Relaxed structures: Sn2GeSSe5

In a sheet of Sn2GeSSe5, one Sn atom in 6 (next to 2 S and 4 Se) was replaced by Sb or Bi. All runs used one cell of 27 atoms, in which the atoms and the in-plane lattice relaxed.

A sheet of Sn2GeSSe5, relaxed in r2SCAN:
27
Lattice="8.4611 7.3437 0 -10.5847 3.672 0 0 0 16.2132" pbc="T T F"
Se -1.436 1.627 6.492
Se -8.366 4.1 6.55
Se 1.511 4.1 6.55
Se -2.144 5.299 6.492
Se 0.803 7.771 6.55
Se -2.852 8.971 6.492
Se -5.036 2.838 6.587
Se -5.743 6.509 6.587
Se 4.133 6.509 6.587
Ge 2.791 2.442 8.084
Sn -10.534 3.682 8.052
Sn -0.657 3.682 8.052
Sn -4.267 4.89 8.141
Sn 5.609 4.89 8.141
Ge 2.083 6.114 8.084
Sn -1.365 7.354 8.052
Sn 4.901 8.562 8.141
Ge 1.375 9.786 8.084
S 0.818 2.062 9.446
S 0.11 5.734 9.446
S -0.597 9.406 9.446
Se -6.492 4.461 9.614
Se 3.385 4.461 9.614
Se 2.677 8.133 9.614
Se -2.771 3.274 9.712
Se -3.479 6.946 9.712
Se 6.398 6.946 9.712

Sb substituting for Sn (next to 2 S and 4 Se) in a sheet of Sn2GeSSe5, 1 in 6, spin-polarized, relaxed in r2SCAN:
27
Lattice="8.4682 7.3491 0 -10.5933 3.6744 0 0 0 16.2132" pbc="T T F"
Se -1.45 1.643 6.479
Se -8.354 4.106 6.535
Se -2.143 5.304 6.481
Se -2.861 8.96 6.479
Se -5.038 2.839 6.57
Se 1.512 4.108 6.557
Se -5.747 6.515 6.57
Se 4.136 6.514 6.592
Se 0.806 7.772 6.557
Sb -10.533 3.686 8.038
Ge 2.803 2.459 8.09
Sn -0.658 3.698 8.057
Sn -4.272 4.893 8.126
Sn 5.601 4.886 8.142
Ge 2.082 6.118 8.094
Sn -1.361 7.346 8.057
Sn 4.891 8.57 8.142
Ge 1.392 9.783 8.09
S 0.825 2.084 9.46
S 0.101 5.736 9.464
S -0.584 9.396 9.46
Se -6.491 4.465 9.607
Se 3.387 4.459 9.63
Se 2.676 8.143 9.63
Se -2.775 3.278 9.703
Se -3.483 6.948 9.703
Se 6.379 6.946 9.723

Sb substituting for Sn (next to 2 S and 4 Se) in a sheet of Sn2GeSSe5, 1 in 6, spin-polarized, relaxed in PBEsol:
27
Lattice="8.3519 7.3007 0 -10.4674 3.6727 0 0 0 16.2132" pbc="T T F"
Se -1.422 1.634 6.473
Se -4.985 2.83 6.549
Se -8.249 4.1 6.521
Se -2.125 5.281 6.465
Se -5.691 6.493 6.549
Se -2.828 8.928 6.473
Se 1.499 4.094 6.554
Se 4.078 6.477 6.585
Se 0.798 7.729 6.554
Sb -10.404 3.685 8.036
Ge 2.767 2.443 8.084
Sn -0.655 3.686 8.063
Sn -4.232 4.875 8.115
Sn 5.522 4.85 8.143
Ge 2.049 6.086 8.106
Sn -1.354 7.308 8.063
Sn 4.814 8.523 8.143
Ge 1.361 9.734 8.084
S 0.802 2.054 9.468
S 0.09 5.708 9.489
S -0.607 9.364 9.468
Se 3.326 4.427 9.644
Se -6.431 4.451 9.608
Se 2.618 8.1 9.644
Se -2.753 3.271 9.712
Se -3.455 6.914 9.712
Se 6.318 6.908 9.728

Bi substituting for Sn (next to 2 S and 4 Se) in a sheet of Sn2GeSSe5, 1 in 6, relaxed in r2SCAN:
27
Lattice="8.5153 7.383 0 -10.6496 3.6883 0 0 0 16.2132" pbc="T T F"
Se -1.521 1.712 6.456
Se -8.335 4.134 6.541
Se 1.531 4.124 6.537
Se -2.154 5.326 6.496
Se 0.821 7.812 6.537
Se -2.91 8.917 6.456
Se -5.073 2.858 6.59
Se -5.782 6.532 6.59
Se 4.157 6.543 6.571
Sn -0.65 3.717 8.048
Sn -1.356 7.379 8.048
Ge 2.82 2.474 8.094
Bi -10.613 3.695 8.073
Sn 5.63 4.906 8.132
Ge 2.098 6.146 8.064
Sn 4.916 8.609 8.132
Ge 1.403 9.823 8.094
Sn -4.288 4.915 8.151
S 0.115 5.764 9.433
S 0.883 2.204 9.49
S -0.496 9.353 9.49
Se -6.517 4.485 9.622
Se 3.405 4.494 9.607
Se 2.697 8.165 9.607
Se -2.782 3.284 9.705
Se -3.496 6.989 9.705
Se 6.266 6.949 9.765

Bi substituting for Sn (next to 2 S and 4 Se) in a sheet of Sn2GeSSe5, 1 in 6, relaxed in PBEsol:
27
Lattice="8.3627 7.3308 0 -10.4886 3.6966 0 0 0 16.2132" pbc="T T F"
Se -1.488 1.719 6.426
Se -2.869 8.878 6.426
Se 1.527 4.097 6.525
Se -2.114 5.311 6.48
Se 4.054 6.5 6.512
Se 0.815 7.792 6.525
Se -5.027 2.883 6.56
Se -8.147 4.148 6.561
Se -5.721 6.482 6.56
Sn -0.647 3.693 8.046
Ge 2.038 6.111 8.019
Sn -1.354 7.359 8.046
Bi -10.452 3.704 8.136
Sn 5.529 4.879 8.072
Sn 4.821 8.553 8.072
Ge 2.767 2.449 8.157
Sn -4.228 4.904 8.163
Ge 1.353 9.783 8.157
S 0.09 5.736 9.439
S 0.855 2.258 9.548
S -0.493 9.249 9.548
Se 3.355 4.483 9.607
Se 2.655 8.113 9.607
Se -2.765 3.261 9.704
Se -6.426 4.48 9.667
Se -3.481 6.972 9.704
Se 6.078 6.89 9.767
